Relaxed structures from a DFT study of interstitial C in ZrO2 (P42/nmc)

They can include metastable forms and reference structures, such as a clean host or a free molecule. Learned potentials proposed many of the starting structures, and made any amorphous part.

A periodic cell (CO40Zr20, charge +3, net moment 1 μB), relaxed in HSE06:
61
Lattice="3.6008 7.2017 -5.2272 3.6008 7.2017 5.2272 7.2017 -3.6008 -5.2272" pbc="T T T"
O 9.916 2.746 -8.083
O 8.13 4.613 -7.646
Zr 9.969 4.416 -6.557
Zr 6.371 4.612 -6.525
O 9.907 6.283 -5.863
O 9.86 2.667 -5.486
O 13.428 9.81 -5.514
O 6.307 2.774 -5.437
O 6.153 6.426 -5.402
O 8.064 4.561 -5.054
O 8.191 8.119 -5.014
O 7.548 -2.638 -4.93
O 8.055 0.915 -4.899
O 4.481 4.47 -4.875
O 11.619 8.07 -4.863
C 6.89 -1.494 -4.776
Zr 8.039 2.796 -4.005
Zr 11.778 9.944 -3.972
Zr 4.548 2.621 -3.893
Zr 11.781 6.24 -3.881
Zr 8.095 6.329 -3.932
Zr 8.28 9.871 -3.907
Zr 4.526 6.221 -3.815
O 6.405 -1.157 -3.572
Zr 8.525 -0.675 -3.618
O 9.908 6.012 -3.162
O 9.848 2.691 -2.931
O 6.308 2.61 -2.803
O 6.312 6.323 -2.798
O 9.996 9.901 -2.783
O 2.804 2.623 -2.745
O 6.639 9.876 -2.639
O 8.005 4.439 -2.47
O 4.604 0.721 -2.404
O 8.242 7.966 -2.376
O 4.62 8.235 -2.37
O 4.501 4.562 -2.306
O 11.735 7.961 -2.284
O 8.164 11.811 -2.272
O 8.196 0.753 -2.237
Zr 9.839 4.272 -1.575
Zr 2.832 0.9 -1.376
Zr 6.311 4.514 -1.302
Zr 6.404 8.076 -1.288
Zr 9.974 8.266 -1.298
Zr 6.367 0.987 -1.212
Zr 2.693 4.424 -1.222
Zr 6.451 11.613 -1.154
O 9.873 6.199 -0.614
O 6.33 2.759 -0.174
O 6.308 6.279 -0.182
O 2.64 2.615 -0.093
O 6.319 9.837 -0.112
O 8.121 4.499 0.169
O 8.172 8.07 0.22
O 4.456 4.458 0.316
O 4.477 8.053 0.25
Zr 4.462 6.284 1.314
Zr 7.895 6.268 1.277
O 6.271 6.322 2.416
O 4.55 8.041 2.911

A periodic cell (CO40Zr20, charge +2), relaxed in HSE06:
61
Lattice="3.6008 7.2017 -5.2272 3.6008 7.2017 5.2272 7.2017 -3.6008 -5.2272" pbc="T T T"
O 9.946 2.807 -8.218
O 8.14 4.539 -7.628
Zr 9.985 4.484 -6.615
Zr 6.364 4.613 -6.548
O 9.846 2.692 -5.633
O 9.887 6.254 -5.568
O 13.256 9.773 -5.627
O 6.264 2.783 -5.482
O 6.147 6.408 -5.413
O 7.586 -2.826 -5.161
O 8.015 4.566 -5.053
C 7.329 -1.583 -5.029
O 8.159 8.087 -5.009
O 8.042 0.932 -4.909
O 11.646 7.997 -4.861
O 4.435 4.465 -4.845
Zr 7.999 2.794 -4.026
Zr 11.758 9.884 -3.992
Zr 4.501 2.58 -3.861
Zr 11.714 6.195 -3.91
Zr 8.141 6.306 -3.941
Zr 8.216 9.831 -3.942
Zr 4.587 6.198 -3.797
Zr 8.399 -0.596 -3.497
O 9.861 2.781 -3.106
O 9.899 6.063 -3.022
O 6.352 -0.791 -2.906
O 6.284 2.603 -2.865
O 6.338 6.31 -2.787
O 9.927 9.922 -2.824
O 2.711 2.685 -2.745
O 6.609 9.933 -2.617
O 7.956 4.425 -2.472
O 4.496 0.905 -2.357
O 8.206 7.986 -2.375
O 4.638 8.21 -2.433
O 4.494 4.559 -2.279
O 11.716 8.093 -2.297
O 8.223 0.944 -2.19
O 8.136 11.932 -2.238
Zr 9.777 4.196 -1.637
Zr 2.758 0.925 -1.356
Zr 6.333 0.863 -1.282
Zr 6.289 4.486 -1.252
Zr 6.397 8.018 -1.284
Zr 9.948 8.271 -1.307
Zr 2.664 4.422 -1.217
Zr 6.466 11.558 -1.101
O 10.038 6.111 -0.581
O 6.333 2.692 -0.228
O 6.298 6.268 -0.184
O 2.633 2.615 -0.075
O 6.368 9.754 -0.094
O 8.135 4.52 0.196
O 8.272 7.999 0.245
O 4.489 8.05 0.185
O 4.472 4.445 0.327
Zr 4.561 6.292 1.306
Zr 8.113 6.229 1.366
O 6.379 6.307 2.4
O 4.556 7.999 2.823

A periodic cell (CO40Zr20, charge +1, net moment 1 μB), relaxed in HSE06:
61
Lattice="3.6008 7.2017 -5.2272 3.6008 7.2017 5.2272 7.2017 -3.6008 -5.2272" pbc="T T T"
O 9.976 2.775 -8.106
O 8.091 4.499 -7.345
Zr 6.218 4.479 -6.573
Zr 9.992 4.499 -6.622
O 9.702 6.272 -5.566
O 6.543 2.738 -5.512
O 9.764 2.73 -5.478
O 6.449 6.245 -5.459
O 13.557 9.77 -5.416
O 8.062 8.255 -5.06
O 8.083 0.751 -5.043
O 4.594 4.431 -4.973
O 11.654 8.095 -5.042
O 8.246 4.485 -4.061
Zr 8.115 -1.012 -3.953
Zr 11.71 6.312 -3.97
Zr 8.019 2.373 -3.886
Zr 4.445 2.654 -3.944
Zr 4.559 6.194 -3.898
Zr 8.129 6.601 -3.931
Zr 11.731 9.846 -3.89
Zr 8.108 9.99 -3.923
O 10.003 6.806 -3.073
O 6.308 -1.038 -2.966
O 6.167 2.414 -2.951
O 9.905 2.464 -2.882
O 2.676 2.636 -2.902
O 6.286 9.92 -2.923
O 9.907 9.91 -2.897
O 6.335 6.233 -2.809
C 8.508 4.685 -2.746
O 4.428 0.741 -2.369
O 8.035 0.789 -2.402
O 4.492 4.471 -2.358
O 4.586 8.097 -2.397
O 8.065 8.166 -2.4
O 11.812 8.246 -2.37
O 8.079 11.601 -2.36
O 7.971 3.702 -1.972
Zr 9.959 8.101 -1.368
Zr 6.241 11.662 -1.367
Zr 2.664 0.874 -1.33
Zr 6.221 0.934 -1.307
Zr 2.687 4.529 -1.275
Zr 6.334 8.098 -1.318
Zr 6.168 4.572 -1.182
Zr 9.948 4.39 -1.108
O 9.912 6.261 -0.365
O 2.675 2.7 -0.315
O 6.234 2.738 -0.259
O 6.29 9.881 -0.283
O 6.332 6.343 -0.209
O 0.95 0.793 0.225
O 4.49 4.583 0.235
O 4.428 8.119 0.211
O 8.168 8.109 0.209
O 8.145 4.493 0.42
Zr 8.074 6.327 1.342
Zr 4.42 6.382 1.337
O 6.209 6.263 2.362
O 4.408 8.106 2.837

A periodic cell (CO40Zr20), relaxed in HSE06:
61
Lattice="3.6008 7.2017 -5.2272 3.6008 7.2017 5.2272 7.2017 -3.6008 -5.2272" pbc="T T T"
O 9.93 2.645 -8.113
O 8.105 4.388 -7.515
Zr 6.295 4.453 -6.534
Zr 9.914 4.527 -6.494
O 6.215 2.687 -5.47
O 9.964 2.693 -5.51
O 6.302 6.224 -5.499
O 13.603 10.015 -5.507
O 9.93 6.316 -5.442
O 8.006 0.97 -4.899
O 4.436 4.494 -4.943
O 8.145 4.486 -4.91
O 8.131 8.059 -4.928
O 11.783 8.141 -4.918
Zr 11.748 6.331 -3.972
Zr 4.489 2.671 -3.934
Zr 8.064 2.712 -3.876
Zr 4.539 6.24 -3.892
Zr 8.135 6.301 -3.881
Zr 8.107 9.847 -3.858
Zr 11.695 9.911 -3.865
Zr 8.024 -0.81 -3.738
O 9.833 2.478 -2.932
O 2.685 2.649 -2.912
O 6.33 6.279 -2.892
O 9.896 9.849 -2.851
O 6.306 9.876 -2.856
O 6.206 -0.96 -2.797
O 6.285 2.749 -2.846
O 9.982 6.283 -2.835
O 4.522 0.915 -2.387
O 4.514 4.535 -2.36
O 8.031 0.841 -2.261
O 8.164 4.493 -2.288
O 4.48 8.079 -2.308
O 8.128 8.053 -2.309
O 11.727 8.146 -2.305
O 8.12 11.658 -2.334
Zr 2.665 0.738 -1.476
Zr 6.231 0.9 -1.258
Zr 6.334 4.457 -1.265
Zr 2.752 4.57 -1.347
Zr 9.974 4.602 -1.332
Zr 6.298 8.11 -1.292
Zr 9.961 8.068 -1.263
Zr 6.311 11.77 -1.291
C 1.373 2.187 -0.517
O 2.716 2.614 -0.299
O 6.207 6.268 -0.287
O 6.271 9.919 -0.29
O 6.291 2.663 -0.234
O 9.658 6.292 -0.199
O 4.432 4.389 0.249
O 7.961 4.466 0.326
O 4.5 8.116 0.27
O 7.971 8.1 0.288
O 1.14 0.986 0.367
Zr 4.457 6.254 1.259
Zr 8.081 6.287 1.284
O 6.314 6.233 2.331
O 4.419 7.748 2.775

A periodic cell (CO40Zr20, charge +4), relaxed in DD-RSH-CAM:
61
Lattice="3.6008 7.2017 -5.2272 3.6008 7.2017 5.2272 7.2017 -3.6008 -5.2272" pbc="T T T"
O 9.683 2.74 -7.973
O 8.022 4.606 -7.56
Zr 6.278 4.387 -6.483
Zr 9.865 4.541 -6.498
O 6.307 6.385 -5.754
O 6.294 2.656 -5.424
O 9.902 2.724 -5.417
O 9.798 6.436 -5.38
O 13.638 9.983 -5.397
O 8.07 0.906 -4.964
O 8.094 4.488 -4.957
O 11.784 8.161 -5.018
O 4.524 4.477 -4.944
O 5.114 7.945 -4.802
O 7.434 7.967 -4.785
C 6.276 7.234 -4.656
Zr 4.612 2.607 -3.968
Zr 11.779 6.376 -3.957
Zr 8.14 -0.852 -3.887
Zr 8.115 2.693 -3.943
Zr 8.059 9.998 -3.86
Zr 4.164 6.163 -3.767
Zr 8.38 6.185 -3.804
Zr 11.539 9.861 -3.837
O 6.272 6.531 -3.501
O 2.756 2.716 -2.955
O 6.311 9.826 -2.851
O 6.339 -0.903 -2.798
O 6.373 2.744 -2.777
O 9.853 2.753 -2.815
O 10.038 6.253 -2.759
O 9.834 9.911 -2.755
O 8.195 0.835 -2.413
O 4.612 0.98 -2.355
O 11.668 8.074 -2.363
O 8.111 11.724 -2.355
O 4.481 4.659 -2.324
O 8.024 4.68 -2.343
O 8.147 7.93 -2.319
O 4.43 7.989 -2.343
Zr 2.724 1.091 -1.622
Zr 6.436 0.871 -1.428
Zr 9.82 4.452 -1.4
Zr 2.631 4.568 -1.257
Zr 6.282 8.134 -1.35
Zr 6.206 4.353 -1.155
Zr 9.893 7.973 -1.232
Zr 6.382 11.728 -1.246
O 6.216 6.291 -0.569
O 2.68 2.8 -0.327
O 6.359 9.888 -0.273
O 10.069 6.082 -0.153
O 6.063 2.48 -0.128
O 4.428 8.199 0.245
O 7.923 4.398 0.262
O 4.547 4.525 0.313
O 8.214 8.005 0.27
Zr 8.144 6.208 1.327
Zr 4.468 6.404 1.277
O 6.322 6.541 2.099
O 4.461 8.085 2.886

A periodic cell (CO40Zr20, charge +3, net moment 1 μB), relaxed in DD-RSH-CAM:
61
Lattice="3.6008 7.2017 -5.2272 3.6008 7.2017 5.2272 7.2017 -3.6008 -5.2272" pbc="T T T"
O 9.917 2.753 -8.1
O 8.129 4.617 -7.635
Zr 9.976 4.421 -6.571
Zr 6.376 4.621 -6.523
O 9.912 6.284 -5.878
O 9.86 2.674 -5.505
O 6.309 2.776 -5.453
O 13.407 9.807 -5.534
O 6.147 6.432 -5.411
O 8.055 4.57 -5.046
O 8.198 8.114 -5
O 7.528 -2.641 -4.936
O 8.064 0.925 -4.89
O 4.47 4.465 -4.851
C 6.89 -1.498 -4.785
O 11.607 8.066 -4.845
Zr 8.034 2.805 -4.008
Zr 11.777 9.942 -3.979
Zr 4.547 2.61 -3.891
Zr 11.781 6.237 -3.881
Zr 8.096 6.331 -3.923
Zr 8.286 9.87 -3.907
Zr 4.527 6.211 -3.811
O 6.405 -1.162 -3.596
Zr 8.524 -0.668 -3.613
O 9.908 6.018 -3.167
O 9.85 2.703 -2.955
O 2.805 2.62 -2.756
O 6.308 2.605 -2.818
O 6.314 6.32 -2.803
O 10 9.891 -2.797
O 6.648 9.877 -2.644
O 8 4.437 -2.461
O 4.606 0.724 -2.394
O 8.237 7.962 -2.366
O 4.626 8.235 -2.362
O 4.502 4.57 -2.286
O 11.738 7.955 -2.268
O 8.204 0.747 -2.215
O 8.164 11.816 -2.249
Zr 9.842 4.263 -1.583
Zr 2.83 0.904 -1.385
Zr 6.316 4.515 -1.294
Zr 6.405 8.076 -1.287
Zr 9.973 8.264 -1.304
Zr 6.367 0.987 -1.208
Zr 2.692 4.426 -1.217
Zr 6.458 11.604 -1.142
O 9.88 6.189 -0.614
O 6.32 2.759 -0.182
O 6.314 6.282 -0.19
O 2.643 2.617 -0.104
O 6.321 9.83 -0.118
O 8.103 4.495 0.182
O 8.18 8.071 0.231
O 4.455 4.462 0.333
O 4.477 8.053 0.257
Zr 4.463 6.292 1.315
Zr 7.893 6.267 1.273
O 6.27 6.322 2.408
O 4.556 8.041 2.912

A periodic cell (CO40Zr20, charge +2), relaxed in DD-RSH-CAM:
61
Lattice="3.6008 7.2017 -5.2272 3.6008 7.2017 5.2272 7.2017 -3.6008 -5.2272" pbc="T T T"
O 9.947 2.818 -8.237
O 8.144 4.548 -7.613
Zr 9.988 4.483 -6.617
Zr 6.372 4.624 -6.552
O 9.843 2.697 -5.649
O 9.887 6.249 -5.575
O 13.242 9.769 -5.647
O 6.268 2.786 -5.497
O 6.135 6.41 -5.422
O 7.575 -2.825 -5.16
C 7.327 -1.59 -5.032
O 7.995 4.574 -5.035
O 8.163 8.083 -4.996
O 8.049 0.938 -4.897
O 4.417 4.461 -4.83
O 11.646 7.994 -4.842
Zr 7.995 2.802 -4.026
Zr 11.762 9.88 -3.997
Zr 4.498 2.57 -3.861
Zr 11.714 6.19 -3.912
Zr 8.143 6.308 -3.934
Zr 8.223 9.832 -3.943
Zr 4.588 6.19 -3.793
Zr 8.398 -0.586 -3.497
O 9.86 2.791 -3.119
O 9.9 6.054 -3.028
O 6.349 -0.794 -2.909
O 6.282 2.601 -2.882
O 2.711 2.681 -2.756
O 6.341 6.313 -2.798
O 9.933 9.914 -2.836
O 6.609 9.939 -2.637
O 7.96 4.421 -2.456
O 8.21 7.986 -2.362
O 4.638 8.217 -2.426
O 4.497 0.908 -2.344
O 4.496 4.572 -2.264
O 11.719 8.089 -2.277
O 8.218 0.926 -2.172
O 8.14 11.939 -2.218
Zr 9.784 4.19 -1.643
Zr 2.756 0.924 -1.36
Zr 6.334 0.857 -1.282
Zr 6.398 8.018 -1.292
Zr 9.952 8.272 -1.307
Zr 2.666 4.43 -1.216
Zr 6.292 4.487 -1.249
Zr 6.466 11.553 -1.111
O 10.045 6.105 -0.579
O 6.328 2.689 -0.241
O 6.294 6.275 -0.196
O 2.639 2.617 -0.092
O 6.373 9.75 -0.109
O 8.117 4.518 0.214
O 4.492 8.049 0.193
O 4.477 4.447 0.341
O 8.278 7.997 0.256
Zr 4.563 6.291 1.309
Zr 8.115 6.224 1.371
O 6.381 6.308 2.388
O 4.559 7.998 2.824

A periodic cell (CO40Zr20, charge +1, net moment 1 μB), relaxed in DD-RSH-CAM:
61
Lattice="3.6008 7.2017 -5.2272 3.6008 7.2017 5.2272 7.2017 -3.6008 -5.2272" pbc="T T T"
O 9.981 2.786 -8.116
O 8.091 4.499 -7.327
Zr 6.216 4.476 -6.568
Zr 9.994 4.503 -6.62
O 9.71 6.28 -5.576
O 6.539 2.734 -5.52
O 9.778 2.729 -5.489
O 6.448 6.25 -5.469
O 13.563 9.766 -5.424
O 8.057 8.259 -5.052
O 8.089 0.751 -5.036
O 4.608 4.427 -4.953
O 11.66 8.103 -5.031
O 8.253 4.485 -4.06
Zr 8.116 -1.011 -3.955
Zr 4.438 2.647 -3.95
Zr 11.711 6.319 -3.978
Zr 8.007 2.368 -3.883
Zr 4.565 6.19 -3.898
Zr 8.134 6.605 -3.935
Zr 11.741 9.847 -3.879
Zr 8.118 9.992 -3.921
O 10.012 6.819 -3.085
O 6.306 -1.046 -2.979
O 6.158 2.398 -2.957
O 9.896 2.444 -2.893
O 2.673 2.628 -2.921
O 6.288 9.924 -2.937
O 9.913 9.911 -2.903
C 8.517 4.682 -2.756
O 6.335 6.242 -2.818
O 4.425 0.73 -2.358
O 8.027 0.791 -2.395
O 4.589 8.108 -2.385
O 8.069 8.161 -2.395
O 11.818 8.25 -2.36
O 4.489 4.474 -2.342
O 8.077 11.586 -2.343
O 7.959 3.73 -1.987
Zr 9.966 8.096 -1.376
Zr 6.233 11.665 -1.376
Zr 2.662 0.872 -1.331
Zr 6.213 0.939 -1.312
Zr 2.689 4.531 -1.27
Zr 6.339 8.098 -1.323
Zr 6.153 4.576 -1.171
Zr 9.95 4.391 -1.098
O 9.921 6.266 -0.375
O 2.668 2.7 -0.332
O 6.226 2.739 -0.271
O 6.291 9.881 -0.298
O 6.327 6.347 -0.214
O 0.949 0.792 0.239
O 4.427 8.125 0.224
O 8.158 8.101 0.218
O 4.491 4.587 0.255
O 8.147 4.489 0.433
Zr 8.065 6.323 1.349
Zr 4.41 6.392 1.343
O 6.203 6.252 2.35
O 4.407 8.089 2.855

A periodic cell (CO40Zr20), relaxed in DD-RSH-CAM:
61
Lattice="3.6008 7.2017 -5.2272 3.6008 7.2017 5.2272 7.2017 -3.6008 -5.2272" pbc="T T T"
O 9.938 2.64 -8.126
O 8.105 4.373 -7.499
Zr 6.295 4.453 -6.537
Zr 9.914 4.526 -6.492
O 6.209 2.693 -5.48
O 9.973 2.691 -5.521
O 6.302 6.226 -5.52
O 9.94 6.317 -5.459
O 13.611 10.024 -5.519
O 7.987 0.97 -4.881
O 4.429 4.496 -4.931
O 8.153 4.486 -4.896
O 8.155 8.058 -4.914
O 11.787 8.152 -4.904
Zr 11.747 6.339 -3.984
Zr 4.487 2.676 -3.933
Zr 8.059 2.713 -3.877
Zr 4.545 6.243 -3.898
Zr 8.14 6.301 -3.88
Zr 8.107 9.846 -3.862
Zr 11.696 9.918 -3.85
Zr 8.028 -0.812 -3.721
O 9.825 2.461 -2.947
O 2.679 2.64 -2.93
O 6.284 2.749 -2.855
O 6.334 6.274 -2.909
O 9.984 6.277 -2.851
O 9.893 9.85 -2.86
O 6.311 9.879 -2.865
O 6.2 -0.971 -2.813
O 4.52 0.917 -2.377
O 4.515 4.533 -2.35
O 8.165 4.486 -2.276
O 8.128 8.049 -2.297
O 4.482 8.084 -2.291
O 11.729 8.155 -2.291
O 8.122 11.661 -2.321
O 8.027 0.835 -2.243
Zr 2.651 0.731 -1.49
Zr 6.224 0.904 -1.257
Zr 6.335 4.459 -1.265
Zr 2.758 4.573 -1.348
Zr 9.974 4.608 -1.339
Zr 6.3 8.112 -1.29
Zr 9.964 8.074 -1.263
Zr 6.312 11.779 -1.293
C 1.38 2.177 -0.495
O 2.719 2.603 -0.313
O 6.204 6.27 -0.301
O 6.259 9.924 -0.302
O 6.287 2.667 -0.247
O 9.641 6.294 -0.224
O 4.429 4.387 0.259
O 7.953 4.467 0.338
O 4.5 8.115 0.285
O 7.962 8.107 0.299
O 1.161 0.996 0.391
Zr 4.454 6.256 1.261
Zr 8.083 6.292 1.275
O 6.319 6.238 2.311
O 4.413 7.724 2.796

A periodic cell (CO40Zr20, charge +1, net moment 1 μB), relaxed in HSE06:
61
Lattice="3.6008 7.2017 -5.2272 3.6008 7.2017 5.2272 7.2017 -3.6008 -5.2272" pbc="T T T"
O 10.012 2.754 -8.068
O 8.103 4.475 -7.524
Zr 6.272 4.491 -6.568
Zr 9.928 4.465 -6.511
O 9.898 2.606 -5.451
O 6.158 2.812 -5.472
O 10.064 6.228 -5.471
O 6.333 6.293 -5.484
O 13.51 9.988 -5.443
O 4.424 4.577 -4.962
O 8.168 4.476 -4.938
O 8.391 7.966 -4.889
O 11.841 8.111 -4.873
O 7.595 1.003 -4.765
Zr 4.555 2.731 -3.954
Zr 11.679 6.273 -3.958
Zr 8.435 9.817 -3.951
Zr 7.8 -0.871 -3.905
Zr 8.091 2.707 -3.868
Zr 8.15 6.244 -3.894
Zr 4.612 6.363 -3.943
Zr 11.814 9.919 -3.886
O 2.709 2.74 -3.035
O 6.372 6.395 -2.87
O 6.147 -0.94 -2.778
O 9.884 2.631 -2.823
O 6.306 2.652 -2.801
O 9.897 6.368 -2.821
O 10.054 9.885 -2.793
O 4.466 0.836 -2.353
O 4.636 4.553 -2.43
O 4.557 8.25 -2.382
O 8.072 11.565 -2.363
O 8.131 0.702 -2.272
O 8.124 4.488 -2.333
O 8.064 8.342 -2.327
O 11.741 8.112 -2.249
Zr 2.811 4.547 -1.51
Zr 2.625 0.763 -1.438
Zr 6.268 0.819 -1.306
Zr 9.901 4.535 -1.294
Zr 6.323 8.015 -1.269
Zr 6.343 4.437 -1.247
Zr 9.903 8.16 -1.247
Zr 6.302 11.793 -1.221
O 3.496 2.565 -0.637
O 6.303 9.89 -0.497
O 6.405 6.277 -0.257
O 6.416 2.633 -0.214
O 9.836 6.265 -0.212
C 2.52 3.106 0.135
O 0.968 0.938 0.193
O 4.736 4.499 0.266
O 8.084 4.487 0.31
O 4.542 8.007 0.253
O 8.096 8.107 0.283
Zr 4.419 6.215 1.276
Zr 8.012 6.31 1.312
O 2.718 2.846 1.452
O 6.216 6.29 2.374
O 4.453 8.13 2.818

A periodic cell (CO40Zr20, charge +1, net moment 1 μB), relaxed in DD-RSH-CAM:
61
Lattice="3.6008 7.2017 -5.2272 3.6008 7.2017 5.2272 7.2017 -3.6008 -5.2272" pbc="T T T"
O 10.009 2.749 -8.079
O 8.105 4.466 -7.51
Zr 6.272 4.486 -6.575
Zr 9.93 4.462 -6.514
O 9.921 2.608 -5.466
O 6.151 2.817 -5.482
O 10.076 6.223 -5.485
O 6.326 6.287 -5.501
O 13.499 9.99 -5.459
O 4.414 4.579 -4.95
O 8.178 4.474 -4.92
O 8.407 7.96 -4.879
O 11.847 8.105 -4.86
O 7.583 1.009 -4.753
Zr 4.555 2.742 -3.956
Zr 11.681 6.263 -3.964
Zr 8.43 9.806 -3.955
Zr 7.803 -0.867 -3.906
Zr 8.082 2.71 -3.862
Zr 8.155 6.239 -3.891
Zr 4.609 6.364 -3.944
Zr 11.814 9.915 -3.889
O 2.709 2.746 -3.042
O 6.372 6.412 -2.893
O 6.147 -0.943 -2.792
O 9.878 2.624 -2.838
O 6.302 2.662 -2.808
O 9.902 6.359 -2.832
O 10.046 9.888 -2.808
O 4.635 4.559 -2.413
O 4.554 8.246 -2.376
O 8.072 11.583 -2.353
O 8.123 0.706 -2.264
O 4.462 0.823 -2.341
O 8.121 4.493 -2.317
O 8.073 8.34 -2.32
O 11.74 8.125 -2.233
Zr 2.809 4.548 -1.51
Zr 2.625 0.751 -1.442
Zr 6.26 0.81 -1.305
Zr 9.904 4.54 -1.293
Zr 6.327 8.018 -1.274
Zr 6.34 4.43 -1.235
Zr 9.909 8.166 -1.239
Zr 6.297 11.793 -1.218
O 3.467 2.553 -0.626
O 6.305 9.891 -0.509
O 6.421 6.277 -0.278
O 6.412 2.625 -0.22
O 9.841 6.269 -0.22
C 2.524 3.12 0.142
O 0.964 0.937 0.203
O 4.753 4.492 0.283
O 8.081 4.486 0.325
O 4.554 8.005 0.261
O 8.095 8.115 0.293
Zr 4.411 6.212 1.275
Zr 8.014 6.317 1.302
O 2.718 2.858 1.449
O 6.222 6.292 2.358
O 4.456 8.126 2.829

A periodic cell (CO40Zr20, charge +1, atomic moments summing to 0.7 μB), relaxed in r2SCAN:
61
Lattice="3.6008 7.2017 -5.2272 3.6008 7.2017 5.2272 7.2017 -3.6008 -5.2272" pbc="T T T"
O 9.917 2.768 -8.039
O 8.13 4.644 -7.602
Zr 6.329 4.513 -6.56
Zr 9.9 4.411 -6.453
O 9.899 6.313 -5.707
O 6.268 2.708 -5.466
O 6.442 6.194 -5.46
O 9.889 2.617 -5.432
O 13.52 9.997 -5.437
C 6.481 -1.3 -5.1
O 8.029 0.862 -5.043
O 8.174 4.429 -4.973
O 4.44 4.524 -4.953
O 8.108 8.1 -4.955
O 11.665 8.193 -4.985
O 4.999 8.003 -4.779
Zr 11.728 6.327 -3.957
Zr 11.783 9.983 -3.951
Zr 8.399 -0.926 -3.907
Zr 7.991 2.644 -3.943
Zr 4.455 2.755 -3.899
Zr 4.509 6.294 -3.874
Zr 8.046 6.278 -3.948
Zr 8.191 9.897 -3.915
O 6.283 -1.04 -3.766
O 9.897 6.258 -3.021
O 2.709 2.63 -2.809
O 6.231 2.618 -2.849
O 9.794 2.648 -2.827
O 6.29 6.355 -2.789
O 6.452 9.94 -2.766
O 9.985 9.914 -2.835
O 8.047 0.755 -2.392
O 7.97 4.451 -2.442
O 11.745 8.073 -2.418
O 8.136 8.157 -2.368
O 4.541 0.663 -2.338
O 4.478 4.515 -2.345
O 4.469 8.304 -2.286
O 8.101 11.723 -2.312
Zr 9.79 4.457 -1.504
Zr 9.97 8.227 -1.425
Zr 2.702 0.848 -1.251
Zr 6.283 0.986 -1.267
Zr 2.697 4.47 -1.295
Zr 6.262 4.563 -1.251
Zr 6.336 8.177 -1.307
Zr 6.277 11.74 -1.278
O 9.085 6.429 -0.643
O 2.771 2.74 -0.204
O 6.21 2.724 -0.24
O 6.185 6.366 -0.204
O 6.149 9.973 -0.231
O 4.517 4.516 0.298
O 7.879 4.497 0.256
O 4.369 8.093 0.336
O 7.831 8.234 0.326
Zr 4.389 6.288 1.338
Zr 7.775 6.38 1.278
O 6.148 6.32 2.446
O 4.462 8.097 2.96
